Relaxed structures: K2CuVS4

In K2CuVS4, one S atom in 16 was replaced by P, Cl or As. All runs used one cell of 32 atoms, in which the atoms and the lattice relaxed.

K2CuVS4 (Fddd), relaxed in HSE06:
{"group": "Fddd", "origin": 2, "cell": {"a": 5.438, "b": 13.087, "c": 22.872}, "sites": [["Cu", "8b", 0.125, 0.125, 0.625], ["K", "16g", 0.125, 0.125, 0.3037], ["S", "32h", 0.1004, 0.279, 0.4291], ["V", "8a", 0.125, 0.125, 0.125]]}

K2CuVS4 (Fddd), relaxed in r2SCAN+rVV10:
{"group": "Fddd", "origin": 2, "cell": {"a": 5.379, "b": 12.737, "c": 22.363}, "sites": [["Cu", "8b", 0.125, 0.125, 0.625], ["K", "16g", 0.125, 0.125, 0.3045], ["S", "32h", 0.1068, 0.2761, 0.4305], ["V", "8a", 0.125, 0.125, 0.125]]}

K2CuVS4 (started in Fddd), relaxed in PBE0:
{"group": "C2/c", "cell": {"a": 5.435, "b": 22.852, "c": 7.082, "beta": 112.56}, "sites": [["Cu", "4e", 0, 0.125, 0.25], ["K", "4e", 0, 0.1962, 0.75], ["K", "4e", 0, 0.4462, 0.25], ["S", "8f", 0.1294, 0.3208, 0.558], ["S", "8f", 0.1786, 0.0708, 0.058], ["V", "4e", 0, 0.375, 0.75]]}

P substituting for S in K2CuVS4 (Fddd), 1 in 16, spin-polarized, relaxed in HSE06:
32
Lattice="-2.725 -6.5537 0.0215 -8.1449 6.5411 0.0521 2.7949 0.0089 -11.5218" pbc="T T T"
Cu 0.064 -0.065 -11.487
Cu -5.333 -0.008 -11.44
S -1.156 -5.306 -10.279
P -1.375 -1.243 -10.224
S -3.838 1.298 -10.232
S -4.106 5.305 -10.235
K -4.021 -3.263 -9.819
K -6.677 3.264 -9.811
K -8.134 -0.003 -7.341
K -2.773 0.031 -7.312
S -2.834 -4.539 -6.98
S -5.296 -2.033 -6.96
S 0.143 -2.009 -6.979
S -5.558 2.012 -6.951
V -4.06 -3.29 -5.735
Cu -1.343 -3.276 -5.743
V -6.77 3.273 -5.7
Cu -4.054 3.27 -5.729
S -2.838 -2.035 -4.492
S -7.988 2.018 -4.452
S -2.553 1.993 -4.523
S -5.53 4.527 -4.473
K 0.036 -0.004 -4.125
K -5.404 0.004 -4.038
K -4.094 -3.354 -1.682
K -6.74 3.279 -1.603
S -6.606 -1.279 -1.153
S -1.206 -1.252 -1.247
S -9.615 1.241 -1.175
S -4.159 1.309 -1.246
V -5.41 0.072 0.006
V -10.846 -0.01 0.059

P substituting for S in K2CuVS4 (Fddd), 1 in 16, spin-polarized, relaxed in PBEsol:
32
Lattice="-2.6805 -6.3677 0.0151 -8.0049 6.3526 0.0619 2.7526 -0.0035 -11.2681" pbc="T T T"
Cu 0.082 -0.073 -11.229
Cu -5.233 -0.02 -11.186
S -1.172 -5.12 -10.033
P -1.296 -1.285 -9.974
S -3.805 1.27 -9.971
S -6.668 -1.252 -9.947
K -3.942 -3.194 -9.616
K -6.548 3.158 -9.589
K -8.001 -0.006 -7.161
K -2.702 0.009 -7.159
S -2.748 -4.45 -6.855
S 0.091 -1.917 -6.866
S -5.25 -1.94 -6.834
S -5.422 1.915 -6.822
V -3.994 -3.198 -5.608
Cu -1.323 -3.183 -5.621
V -6.658 3.178 -5.573
Cu -3.986 3.174 -5.598
S -2.748 -1.942 -4.365
S -2.552 1.902 -4.385
S -7.894 1.921 -4.322
S -5.397 4.433 -4.343
K -5.32 -0.008 -3.963
K 0.032 -0.003 -4.041
K -4.019 -3.239 -1.63
K -6.623 3.173 -1.551
S -6.551 -1.287 -1.15
S -1.218 -1.252 -1.241
S -9.405 1.242 -1.173
S -4.055 1.28 -1.245
V -5.309 0.041 0.021
V -10.657 -0.005 0.064

P substituting for S in K2CuVS4 (Fddd), 1 in 16, spin-polarized, relaxed in r2SCAN:
32
Lattice="-2.705 -6.4755 0.0225 -8.0885 6.4644 0.0436 2.7678 0.0134 -11.4301" pbc="T T T"
Cu 0.057 -0.061 -11.384
Cu -5.303 0.006 -11.361
S -1.184 -5.212 -10.184
P -1.341 -1.253 -10.134
S -6.758 -1.235 -10.123
S -3.85 1.304 -10.145
K -3.997 -3.225 -9.756
K -6.629 3.229 -9.739
K -8.084 0 -7.278
K -2.741 0.023 -7.265
S -2.787 -4.5 -6.94
S -5.294 -1.986 -6.919
S 0.108 -1.965 -6.935
S -5.491 1.97 -6.913
V -4.035 -3.246 -5.691
Cu -1.338 -3.235 -5.697
V -6.728 3.235 -5.661
Cu -4.03 3.232 -5.687
S -2.57 1.958 -4.473
S -2.789 -1.987 -4.446
S -7.97 1.976 -4.411
S -5.466 4.492 -4.429
K 0.028 0 -4.098
K -5.374 0.002 -4.025
K -4.06 -3.292 -1.657
K -6.697 3.238 -1.59
S -4.105 1.3 -1.254
S -6.604 -1.275 -1.168
S -1.226 -1.252 -1.244
S -9.517 1.253 -1.187
V -5.369 0.059 0.006
V -10.768 -0.001 0.052

P substituting for S in K2CuVS4 (Fddd), 1 in 16, spin-polarized, relaxed in r2SCAN+rVV10:
32
Lattice="-2.6959 -6.37 0.0241 -8.0642 6.3603 0.0402 2.7586 0.0167 -11.2536" pbc="T T T"
Cu 0.058 -0.052 -11.208
Cu -5.287 0.012 -11.185
S -1.183 -5.094 -10.009
P -1.332 -1.249 -9.957
S -3.841 1.305 -9.967
S -6.737 -1.222 -9.945
K -3.985 -3.167 -9.613
K -6.605 3.181 -9.599
K -8.063 0.002 -7.159
K -2.729 0.018 -7.147
S -2.778 -4.449 -6.851
S 0.105 -1.919 -6.851
S -5.282 -1.936 -6.831
S -5.471 1.915 -6.824
V -4.024 -3.194 -5.602
Cu -1.335 -3.184 -5.611
V -6.709 3.182 -5.575
Cu -4.019 3.179 -5.599
S -2.777 -1.934 -4.36
S -2.565 1.91 -4.383
S -7.951 1.926 -4.325
S -5.449 4.439 -4.344
K -5.362 -0.001 -3.977
K 0.026 0.001 -4.041
K -4.037 -3.228 -1.621
K -6.679 3.19 -1.558
S -4.089 1.298 -1.252
S -6.587 -1.272 -1.169
S -1.224 -1.246 -1.244
S -9.482 1.256 -1.19
V -5.352 0.059 0.008
V -10.735 0.007 0.05

P substituting for S in K2CuVS4 (Fddd), 1 in 16, spin-polarized, relaxed in PBE0:
32
Lattice="-2.7222 -6.5462 0.0217 -8.1392 6.5348 0.0551 2.796 0.0074 -11.5142" pbc="T T T"
Cu 0.068 -0.066 -11.479
Cu -5.326 -0.007 -11.429
S -1.151 -5.298 -10.272
P -1.369 -1.243 -10.215
S -3.83 1.298 -10.222
S -4.1 5.3 -10.224
K -4.014 -3.259 -9.811
K -6.668 3.26 -9.803
K -8.127 -0.003 -7.332
K -2.768 0.029 -7.306
S -2.83 -4.535 -6.976
S -5.291 -2.03 -6.953
S 0.145 -2.008 -6.975
S -5.552 2.009 -6.945
V -4.055 -3.287 -5.73
Cu -1.34 -3.274 -5.739
V -6.764 3.268 -5.694
Cu -4.049 3.265 -5.722
S -2.833 -2.034 -4.487
S -2.549 1.989 -4.517
S -5.524 4.52 -4.466
S -7.981 2.013 -4.447
K 0.039 -0.006 -4.122
K -5.397 0.003 -4.034
K -4.091 -3.351 -1.68
K -6.737 3.276 -1.598
S -6.601 -1.276 -1.151
S -1.204 -1.249 -1.247
S -9.608 1.243 -1.172
S -4.156 1.31 -1.245
V -5.406 0.073 0.008
V -10.838 -0.007 0.062

Cl substituting for S in K2CuVS4 (Fddd), 1 in 16, spin-polarized, relaxed in HSE06:
32
Lattice="-2.7727 -6.5649 0.0346 -8.2481 6.5354 0.0056 2.7976 0.0506 -11.4607" pbc="T T T"
V -2.826 -0.029 -11.381
Cu -5.535 -0.036 -11.33
S -1.196 -5.151 -10.3
S -4.299 5.335 -10.163
Cl -1.463 -1.333 -10.093
S -4.004 1.271 -10.131
K -4.12 -3.345 -9.797
K -6.745 3.226 -9.781
K -8.303 0.033 -7.324
K -2.792 0.025 -7.262
S -5.381 -2.063 -6.958
S 0.165 -2.046 -6.977
S -2.889 -4.552 -6.92
S -5.623 1.971 -6.881
V -4.122 -3.267 -5.707
Cu -1.367 -3.26 -5.725
V -6.858 3.268 -5.695
Cu -4.104 3.276 -5.703
S -2.878 -1.963 -4.531
S -5.621 4.552 -4.496
S -8.11 2.055 -4.439
S -2.558 2.082 -4.45
K 0.044 0.034 -4.107
K -5.575 -0.046 -4.02
K -3.988 -3.158 -1.661
K -6.832 3.279 -1.613
S -1.196 -1.2 -1.316
S -9.703 1.202 -1.188
S -4.381 1.194 -1.24
S -6.821 -1.419 -1.09
Cu -2.508 0.378 -0.431
V -11 -0.005 0.023

Cl substituting for S in K2CuVS4 (Fddd), 1 in 16, spin-polarized, relaxed in PBEsol:
32
Lattice="-2.6752 -6.3892 0.0002 -8.045 6.3972 0.0128 2.6939 -0.0073 -11.2163" pbc="T T T"
V -8.018 0.006 -11.197
Cu -5.36 -0.03 -11.149
S -1.225 -5.072 -10.024
Cl -1.371 -1.316 -9.919
S -3.914 1.249 -9.938
S -4.135 5.132 -9.925
K -4.054 -3.2 -9.614
K -6.591 3.117 -9.599
K -8.064 0.014 -7.179
K -2.709 0.018 -7.139
S -2.773 -4.46 -6.853
S 0.109 -1.968 -6.867
S -5.279 -1.949 -6.842
S -5.448 1.901 -6.796
V -4.015 -3.195 -5.611
Cu -1.336 -3.2 -5.621
V -6.7 3.184 -5.587
Cu -4.02 3.186 -5.581
S -2.76 -1.923 -4.393
S -2.573 1.941 -4.351
S -5.455 4.452 -4.356
S -7.964 1.946 -4.345
K -5.395 -0.027 -3.989
K 0.01 -0.01 -4.024
K -3.967 -3.18 -1.639
K -6.713 3.219 -1.572
S -1.251 -1.241 -1.258
S -4.167 1.305 -1.269
S -6.624 -1.328 -1.16
S -9.432 1.234 -1.218
Cu -2.57 0.215 -0.219
V -5.375 0.001 -0.005

Cl substituting for S in K2CuVS4 (Fddd), 1 in 16, spin-polarized, relaxed in r2SCAN:
32
Lattice="-2.7347 -6.4861 0.0226 -8.1654 6.4696 -0.0003 2.7487 0.0341 -11.3661" pbc="T T T"
Cu -5.472 -0.03 -11.26
V -2.776 -0.019 -11.32
S -1.23 -5.115 -10.178
S -3.984 1.263 -10.052
S -4.22 5.229 -10.079
Cl -1.424 -1.356 -10.04
K -4.107 -3.269 -9.729
K -6.723 3.209 -9.727
K -8.198 0.02 -7.27
K -2.738 0.005 -7.227
S -2.833 -4.504 -6.903
S -5.359 -1.999 -6.908
S 0.119 -1.993 -6.925
S -5.544 1.95 -6.868
V -4.086 -3.234 -5.669
Cu -1.361 -3.23 -5.683
V -6.8 3.234 -5.661
Cu -4.075 3.238 -5.661
S -2.823 -1.947 -4.465
S -8.07 1.998 -4.415
S -2.587 2.011 -4.419
S -5.545 4.506 -4.438
K 0.034 0.027 -4.076
K -5.491 -0.028 -4.022
K -3.996 -3.168 -1.642
K -6.803 3.236 -1.597
S -1.228 -1.21 -1.306
S -4.287 1.255 -1.253
S -9.578 1.222 -1.194
S -6.755 -1.376 -1.132
Cu -2.505 0.348 -0.381
V -10.879 -0.007 0.022

Cl substituting for S in K2CuVS4 (Fddd), 1 in 16, spin-polarized, relaxed in r2SCAN+rVV10:
32
Lattice="-2.7146 -6.3833 0.016 -8.1286 6.377 -0.001 2.7272 0.0231 -11.1895" pbc="T T T"
V -8.098 0.013 -11.163
V -2.747 -0.007 -11.173
Cu -5.441 -0.021 -11.098
S -1.231 -5.048 -9.984
Cl -1.412 -1.349 -9.888
S -3.96 1.271 -9.898
S -4.189 5.126 -9.901
K -4.082 -3.203 -9.593
K -6.703 3.163 -9.591
K -8.156 0.02 -7.148
K -2.723 0.007 -7.131
S -2.817 -4.449 -6.824
S -5.333 -1.941 -6.822
S 0.112 -1.943 -6.837
S -5.52 1.909 -6.79
V -4.067 -3.183 -5.586
Cu -1.356 -3.183 -5.595
V -6.773 3.188 -5.576
Cu -4.063 3.19 -5.576
S -2.808 -1.905 -4.372
S -8.04 1.949 -4.332
S -2.589 1.953 -4.339
S -5.521 4.455 -4.349
K -5.452 -0.019 -3.979
K 0.017 0.014 -4.018
K -3.998 -3.141 -1.605
K -6.776 3.192 -1.562
S -1.234 -1.237 -1.278
S -4.238 1.289 -1.262
S -6.711 -1.347 -1.158
S -9.543 1.222 -1.204
Cu -2.521 0.302 -0.336

Cl substituting for S in K2CuVS4 (Fddd), 1 in 16, spin-polarized, relaxed in PBE0:
32
Lattice="-2.7702 -6.5569 0.0349 -8.2422 6.528 0.0046 2.7948 0.0512 -11.45" pbc="T T T"
V -2.825 -0.029 -11.372
Cu -5.532 -0.034 -11.319
S -1.196 -5.138 -10.294
Cl -1.46 -1.326 -10.08
S -4 1.274 -10.124
S -4.298 5.335 -10.148
K -4.111 -3.345 -9.79
K -6.736 3.221 -9.773
K -8.303 0.038 -7.316
K -2.796 0.03 -7.256
S -5.377 -2.063 -6.956
S 0.165 -2.046 -6.973
S -2.887 -4.549 -6.911
S -5.62 1.966 -6.874
V -4.119 -3.262 -5.702
Cu -1.366 -3.256 -5.719
V -6.854 3.265 -5.69
Cu -4.101 3.273 -5.697
S -2.876 -1.955 -4.528
S -5.618 4.55 -4.494
S -8.105 2.055 -4.431
S -2.556 2.084 -4.442
K 0.037 0.03 -4.104
K -5.579 -0.051 -4.019
K -3.978 -3.147 -1.659
K -6.823 3.275 -1.61
S -1.193 -1.204 -1.313
S -9.695 1.199 -1.192
S -4.378 1.187 -1.246
S -6.817 -1.423 -1.086
Cu -2.506 0.376 -0.433
V -10.991 -0.004 0.022

As substituting for S in K2CuVS4 (Fddd), 1 in 16, spin-polarized, relaxed in HSE06:
32
Lattice="-2.7317 -6.561 0.0269 -8.1575 6.5453 0.0708 2.825 0.0086 -11.5513" pbc="T T T"
Cu -5.312 -0.015 -11.459
S -1.114 -5.285 -10.329
S -3.82 1.297 -10.252
As -1.31 -1.305 -10.162
S -6.816 -1.242 -10.227
K -4.045 -3.282 -9.818
K -6.596 3.227 -9.825
K -8.155 0.004 -7.356
K -2.814 0.052 -7.287
S -2.841 -4.544 -6.985
S -5.312 -2.044 -6.958
S 0.153 -2.015 -6.984
S -5.562 2.004 -6.938
Cu -1.343 -3.278 -5.754
V -4.065 -3.294 -5.737
V -6.776 3.27 -5.689
Cu -4.056 3.268 -5.72
S -2.838 -2.033 -4.505
S -2.544 2 -4.519
S -5.533 4.522 -4.462
S -8 2.018 -4.444
K 0.052 -0.001 -4.138
K -5.424 -0.008 -4.025
K -4.081 -3.359 -1.688
K -6.754 3.285 -1.598
S -1.192 -1.235 -1.269
S -9.612 1.241 -1.17
S -4.174 1.306 -1.239
S -6.607 -1.291 -1.129
Cu -2.707 -0.039 0.001
V -5.422 0.074 0.017
V -10.853 0 0.065

As substituting for S in K2CuVS4 (Fddd), 1 in 16, spin-polarized, relaxed in PBEsol:
32
Lattice="-2.6864 -6.3687 0.0165 -8.0155 6.3507 0.0851 2.7827 -0.0109 -11.3003" pbc="T T T"
Cu -5.206 -0.037 -11.206
S -1.131 -5.092 -10.089
S -6.65 -1.248 -9.959
S -3.776 1.247 -9.985
As -1.22 -1.371 -9.921
K -3.964 -3.217 -9.623
K -6.453 3.108 -9.605
K -8.021 -0.002 -7.176
K -2.732 0.02 -7.134
S -2.756 -4.451 -6.866
S 0.094 -1.915 -6.875
S -5.265 -1.949 -6.836
S -5.431 1.905 -6.81
V -4.001 -3.201 -5.614
Cu -1.326 -3.182 -5.636
V -6.667 3.175 -5.563
Cu -3.991 3.168 -5.592
S -2.751 -1.941 -4.379
S -2.547 1.901 -4.384
S -7.905 1.921 -4.313
S -5.401 4.428 -4.336
K 0.044 -0.001 -4.052
K -5.337 -0.017 -3.952
K -4.008 -3.246 -1.648
K -6.631 3.177 -1.543
S -1.204 -1.234 -1.258
S -9.396 1.243 -1.165
S -4.071 1.272 -1.236
S -6.55 -1.304 -1.127
V -5.314 0.032 0.036
Cu -2.648 -0.035 0.012
V -10.66 0.008 0.075

As substituting for S in K2CuVS4 (Fddd), 1 in 16, spin-polarized, relaxed in r2SCAN:
32
Lattice="-2.7098 -6.482 0.0279 -8.1002 6.4696 0.0551 2.7896 0.016 -11.4589" pbc="T T T"
Cu -5.289 0.002 -11.384
S -1.154 -5.19 -10.229
S -3.838 1.302 -10.167
As -1.286 -1.313 -10.08
S -6.75 -1.226 -10.143
K -4.024 -3.241 -9.761
K -6.561 3.2 -9.755
K -8.103 0.007 -7.296
K -2.776 0.043 -7.243
S -2.793 -4.501 -6.948
S -5.309 -1.993 -6.921
S 0.115 -1.965 -6.936
S -5.499 1.968 -6.907
V -4.041 -3.248 -5.696
Cu -1.339 -3.235 -5.708
V -6.736 3.237 -5.654
Cu -4.034 3.233 -5.685
S -2.792 -1.984 -4.458
S -2.565 1.963 -4.476
S -7.983 1.979 -4.409
S -5.47 4.491 -4.423
K 0.041 0.005 -4.109
K -5.391 -0.004 -4.019
K -4.05 -3.299 -1.668
K -6.71 3.246 -1.589
S -1.215 -1.234 -1.266
S -4.12 1.299 -1.252
S -6.605 -1.285 -1.152
S -9.514 1.257 -1.184
Cu -2.691 -0.037 0.008
V -5.38 0.061 0.012
V -10.775 0.01 0.054

As substituting for S in K2CuVS4 (Fddd), 1 in 16, spin-polarized, relaxed in r2SCAN+rVV10:
32
Lattice="-2.7003 -6.3759 0.0284 -8.0769 6.3659 0.0517 2.7796 0.0176 -11.2809" pbc="T T T"
Cu -5.276 0.01 -11.208
S -1.156 -5.072 -10.051
S -6.732 -1.212 -9.963
S -3.831 1.303 -9.987
As -1.281 -1.309 -9.905
K -4.013 -3.18 -9.62
K -6.543 3.156 -9.612
K -8.079 0.007 -7.174
K -2.761 0.036 -7.128
S -2.783 -4.451 -6.862
S 0.114 -1.92 -6.851
S -5.295 -1.945 -6.833
S -5.479 1.911 -6.819
V -4.028 -3.198 -5.609
Cu -1.334 -3.187 -5.622
V -6.716 3.18 -5.569
Cu -4.023 3.178 -5.596
S -2.778 -1.936 -4.372
S -2.56 1.911 -4.386
S -7.963 1.926 -4.323
S -5.452 4.435 -4.338
K 0.04 0.003 -4.052
K -5.376 -0.008 -3.972
K -4.03 -3.231 -1.635
K -6.695 3.199 -1.555
S -1.215 -1.228 -1.263
S -4.106 1.301 -1.251
S -6.59 -1.279 -1.155
S -9.483 1.263 -1.186
Cu -2.683 -0.029 0.008
V -5.365 0.063 0.012
V -10.745 0.02 0.054

As substituting for S in K2CuVS4 (Fddd), 1 in 16, spin-polarized, relaxed in PBE0:
32
Lattice="-2.7288 -6.5537 0.0278 -8.1522 6.5393 0.0691 2.8221 0.0102 -11.5429" pbc="T T T"
Cu -5.309 -0.012 -11.451
S -1.113 -5.273 -10.32
As -1.31 -1.301 -10.154
S -6.812 -1.236 -10.219
S -3.818 1.3 -10.244
K -4.043 -3.275 -9.812
K -6.591 3.227 -9.82
K -8.15 0.006 -7.35
K -2.812 0.052 -7.281
S -2.839 -4.539 -6.981
S -5.308 -2.04 -6.953
S 0.154 -2.012 -6.978
S -5.559 2.002 -6.935
V -4.061 -3.29 -5.733
Cu -1.342 -3.275 -5.75
V -6.772 3.266 -5.685
Cu -4.054 3.264 -5.716
S -2.835 -2.031 -4.5
S -2.542 1.996 -4.516
S -5.529 4.517 -4.458
S -7.994 2.015 -4.441
K 0.052 -0.001 -4.136
K -5.419 -0.007 -4.024
K -4.078 -3.354 -1.686
K -6.751 3.283 -1.596
S -1.191 -1.232 -1.269
S -9.605 1.243 -1.17
S -4.171 1.307 -1.239
S -6.603 -1.288 -1.13
Cu -2.705 -0.037 0
V -5.418 0.076 0.016
V -10.846 0.003 0.065
